Relaxed structures: MgLaNiAl

The outermost plane of Al on both faces of a (110) film of MgLaNiAl was replaced by Ga, In or Tl. The film has 16 atoms in its cell. They relaxed, at the in-plane lattice that an earlier step gave it.

A (110) film of MgLaNiAl, about 8 Å thick (on the ordered crystal's own axes), relaxed in PBEsol:
16
Lattice="7.4834 0 0 0 5.3352 0 0 0 19.707" pbc="T T F"
Mg 5.174 0.705 6.377
Al 2.208 0.629 6.756
Ni 7.461 1.391 7.317
La 3.656 3.244 7.617
La 0.006 4 7.84
Ni 3.701 0.204 8.773
Al 5.935 1.255 9.255
Mg 1.464 1.366 9.38
Mg 5.205 4.006 10.327
Al 2.193 4.116 10.452
Ni 7.443 5.167 10.934
La 3.747 1.371 11.867
La 7.398 2.127 12.09
Ni 3.719 3.981 12.39
Al 5.95 4.743 12.951
Mg 1.432 4.666 13.33

A (110) film of MgLaNiAl, about 8 Å thick (on the ordered crystal's own axes), relaxed in r2SCAN:
16
Lattice="7.4834 0 0 0 5.3352 0 0 0 19.707" pbc="T T F"
Mg 5.168 0.752 6.298
Al 2.21 0.671 6.711
Ni 7.451 1.404 7.275
La 3.679 3.277 7.578
La 0.007 3.999 7.765
Ni 3.698 0.188 8.75
Al 5.932 1.241 9.231
Mg 1.46 1.349 9.355
Mg 5.201 4.022 10.352
Al 2.19 4.131 10.476
Ni 7.44 5.183 10.957
La 3.749 1.372 11.942
La 7.421 2.094 12.129
Ni 3.709 3.967 12.432
Al 5.951 4.701 12.996
Mg 1.426 4.62 13.409

A (110) film of MgLaNiAl, about 8 Å thick (on the ordered crystal's own axes), with Ga for the outermost Al, relaxed in PBEsol:
16
Lattice="7.4834 0 0 0 5.3352 0 0 0 19.9543" pbc="T T F"
Mg 5.16 0.708 6.535
Ga 2.22 0.602 6.938
Ni 7.478 1.415 7.433
La 3.612 3.253 7.715
La 0.004 4.023 7.967
Ni 3.72 0.208 8.937
Al 5.945 1.265 9.376
Mg 1.465 1.377 9.514
Mg 5.206 3.994 10.44
Al 2.204 4.106 10.578
Ni 7.461 5.163 11.017
La 3.746 1.348 11.987
La 7.354 2.118 12.24
Ni 3.737 3.956 12.521
Ga 5.962 4.769 13.016
Mg 1.418 4.663 13.419

A (110) film of MgLaNiAl, about 8 Å thick (on the ordered crystal's own axes), with Ga for the outermost Al, relaxed in r2SCAN:
16
Lattice="7.4834 0 0 0 5.3352 0 0 0 19.9543" pbc="T T F"
Mg 5.152 0.751 6.458
Ga 2.224 0.642 6.9
Ni 7.466 1.43 7.392
La 3.638 3.286 7.675
La 0.001 4.021 7.887
Ni 3.719 0.192 8.916
Al 5.943 1.248 9.355
Mg 1.462 1.363 9.489
Mg 5.203 4.008 10.465
Al 2.201 4.123 10.599
Ni 7.46 5.18 11.038
La 3.743 1.351 12.067
La 7.38 2.085 12.279
Ni 3.724 3.942 12.562
Ga 5.965 4.729 13.055
Mg 1.41 4.621 13.497

A (110) film of MgLaNiAl, about 8 Å thick (on the ordered crystal's own axes), with In for the outermost Al, relaxed in PBEsol:
16
Lattice="7.4834 0 0 0 5.3352 0 0 0 19.9543" pbc="T T F"
Mg 5.173 0.734 6.45
In 2.198 0.66 6.569
Ni 7.385 1.46 7.441
La 3.693 3.268 7.772
La 7.474 4.032 7.981
Ni 3.742 0.182 8.971
Al 5.933 1.268 9.389
Mg 1.49 1.357 9.432
Mg 5.232 4.014 10.522
Al 2.191 4.103 10.565
Ni 0 5.189 10.983
La 3.732 1.339 11.974
La 7.434 2.103 12.182
Ni 3.643 3.911 12.513
In 5.939 4.711 13.386
Mg 1.431 4.637 13.504

A (110) film of MgLaNiAl, about 8 Å thick (on the ordered crystal's own axes), with In for the outermost Al, relaxed in r2SCAN:
16
Lattice="7.4834 0 0 0 5.3352 0 0 0 19.9543" pbc="T T F"
Mg 5.17 0.795 6.356
In 2.194 0.718 6.487
Ni 7.374 1.473 7.399
La 3.709 3.303 7.74
La 7.474 4.034 7.909
Ni 3.745 0.161 8.955
Mg 1.491 1.34 9.404
Al 5.933 1.255 9.367
Mg 5.232 4.031 10.55
Al 2.191 4.116 10.587
Ni 0.003 5.21 10.999
La 3.732 1.337 12.046
La 7.451 2.068 12.214
Ni 3.632 3.898 12.555
In 5.935 4.654 13.468
Mg 1.428 4.577 13.598

A (110) film of MgLaNiAl, about 8 Å thick (on the ordered crystal's own axes), with Tl for the outermost Al, relaxed in PBEsol:
16
Lattice="7.4834 0 0 0 5.3352 0 0 0 19.9543" pbc="T T F"
Tl 2.19 0.649 6.467
Mg 5.172 0.735 6.466
Ni 7.381 1.489 7.439
La 3.68 3.271 7.77
La 7.469 4.051 7.992
Ni 3.758 0.174 9.003
Al 5.936 1.278 9.39
Mg 1.501 1.359 9.418
Mg 5.243 4.012 10.536
Al 2.195 4.093 10.564
Ni 0.017 5.198 10.952
La 3.727 1.32 11.963
La 7.422 2.101 12.185
Ni 3.639 3.882 12.515
Mg 1.43 4.636 13.488
Tl 5.932 4.722 13.487

A (110) film of MgLaNiAl, about 8 Å thick (on the ordered crystal's own axes), with Tl for the outermost Al, relaxed in r2SCAN:
16
Lattice="7.4834 0 0 0 5.3352 0 0 0 19.9543" pbc="T T F"
Tl 2.185 0.706 6.377
Mg 5.171 0.796 6.379
Ni 7.376 1.502 7.399
La 3.689 3.304 7.736
La 7.467 4.055 7.924
Ni 3.761 0.151 8.987
Mg 1.503 1.346 9.395
Al 5.936 1.266 9.368
Mg 5.244 4.026 10.559
Al 2.194 4.105 10.586
Ni 0.02 5.22 10.968
La 3.726 1.317 12.031
La 7.431 2.067 12.218
Ni 3.634 3.87 12.555
Mg 1.429 4.575 13.575
Tl 5.926 4.665 13.577
